Relaxed structures: Pd3ZnIn2

Films of Pd3ZnIn2 were cut with (110) or (101) faces. Each has the bulk's composition, and bare surfaces. Indices refer to the conventional cell of the ordered crystal (P4/mmm). On the cubic axes of the simpler crystal in which Zn and In aren't told apart, (110) is of the type {110} and (101) is of the type {310}. The in-plane lattice was held at the bulk's, and all atoms relaxed.

Pd3ZnIn2 (P4/mmm), relaxed in r2SCAN:
{"group": "P4/mmm", "cell": {"a": 3.186, "c": 9.62}, "sites": [["In", "2h", 0.5, 0.5, 0.1764], ["Pd", "1a", 0, 0, 0], ["Pd", "2g", 0, 0, 0.3497], ["Zn", "1d", 0.5, 0.5, 0.5]]}

Pd3ZnIn2 (P4/mmm), relaxed in PBEsol:
{"group": "P4/mmm", "cell": {"a": 3.161, "c": 9.602}, "sites": [["In", "2h", 0.5, 0.5, 0.1765], ["Pd", "1a", 0, 0, 0], ["Pd", "2g", 0, 0, 0.3502], ["Zn", "1d", 0.5, 0.5, 0.5]]}

The (110) surface of Pd3ZnIn2 (P4/mmm), 11.2 Å film, relaxed in r2SCAN:
30
Lattice="9.6238 0 0 0 4.5048 0 0 0 21.9393" pbc="T T F"
In 1.7 0 6.244
In 7.924 0 6.244
Pd 0 2.252 6.525
Zn 4.812 0 6.574
Pd 3.342 2.252 6.632
Pd 6.281 2.252 6.632
Pd 0 0 8.723
In 1.658 2.252 8.701
In 7.966 2.252 8.701
Pd 3.332 0 8.778
Pd 6.292 0 8.778
Zn 4.812 2.252 8.758
In 1.665 0 10.97
Zn 4.812 0 10.97
In 7.959 0 10.97
Pd 0 2.252 10.97
Pd 3.368 2.252 10.97
Pd 6.255 2.252 10.97
Pd 0 0 13.217
Pd 3.332 0 13.162
Pd 6.292 0 13.162
In 1.658 2.252 13.238
Zn 4.812 2.252 13.181
In 7.966 2.252 13.238
Pd 3.342 2.252 15.307
Pd 6.281 2.252 15.307
Zn 4.812 0 15.365
Pd 0 2.252 15.414
In 1.7 0 15.695
In 7.924 0 15.695

The (110) surface of Pd3ZnIn2 (P4/mmm), 11.2 Å film, relaxed in PBEsol:
30
Lattice="9.6016 0 0 0 4.4697 0 0 0 21.9393" pbc="T T F"
In 1.696 0 6.284
In 7.905 0 6.284
Zn 4.801 0 6.582
Pd 0 2.235 6.569
Pd 3.341 2.235 6.664
Pd 6.261 2.235 6.664
Pd 0 0 8.736
In 1.658 2.235 8.722
In 7.944 2.235 8.722
Pd 3.331 0 8.791
Pd 6.27 0 8.791
Zn 4.801 2.235 8.776
In 1.662 0 10.97
Zn 4.801 0 10.97
In 7.939 0 10.97
Pd 0 2.235 10.97
Pd 3.363 2.235 10.97
Pd 6.239 2.235 10.97
Pd 3.331 0 13.149
Pd 6.27 0 13.149
Pd 0 0 13.203
In 1.658 2.235 13.217
Zn 4.801 2.235 13.163
In 7.944 2.235 13.217
Pd 3.341 2.235 15.275
Pd 6.261 2.235 15.275
Zn 4.801 0 15.357
Pd 0 2.235 15.371
In 1.696 0 15.656
In 7.905 0 15.656

The (101) surface of Pd3ZnIn2 (P4/mmm), 12.0 Å film, relaxed in r2SCAN:
24
Lattice="10.1372 0 0 0 3.1854 0 0 0 24.1086" pbc="T T F"
In 1.17 1.593 6.456
Pd 5.61 0 6.738
Pd 9.365 0 7.607
Zn 3.915 1.593 7.695
In 7.176 1.593 8.211
Pd 2.149 0 8.672
Pd 4.984 0 9.541
In 0.095 1.593 9.65
Pd 8.037 0 10.418
Zn 3.068 1.593 10.575
In 6.099 1.593 11.528
Pd 1.187 0 11.67
Pd 3.995 0 12.438
In 9.22 1.593 12.581
Zn 2.114 1.593 13.534
Pd 7.282 0 13.691
In 5.088 1.593 14.459
Pd 0.199 0 14.568
Pd 3.033 0 15.436
In 8.143 1.593 15.897
Zn 1.267 1.593 16.413
Pd 5.954 0 16.501
Pd 9.71 0 17.371
In 4.012 1.593 17.652

The (101) surface of Pd3ZnIn2 (P4/mmm), 12.0 Å film, relaxed in PBEsol:
24
Lattice="10.1084 0 0 0 3.1605 0 0 0 24.1086" pbc="T T F"
In 1.152 1.58 6.5
Pd 5.599 0 6.769
Pd 9.325 0 7.649
Zn 3.887 1.58 7.695
In 7.144 1.58 8.252
Pd 2.133 0 8.699
Pd 4.959 0 9.546
In 0.091 1.58 9.676
Pd 8.014 0 10.438
Zn 3.058 1.58 10.577
In 6.075 1.58 11.527
Pd 1.189 0 11.678
Pd 3.978 0 12.43
In 9.201 1.58 12.581
Zn 2.109 1.58 13.532
Pd 7.261 0 13.67
In 5.077 1.58 14.433
Pd 0.208 0 14.562
Pd 3.034 0 15.41
In 8.132 1.58 15.857
Zn 1.281 1.58 16.413
Pd 5.951 0 16.46
Pd 9.677 0 17.34
In 4.015 1.58 17.609
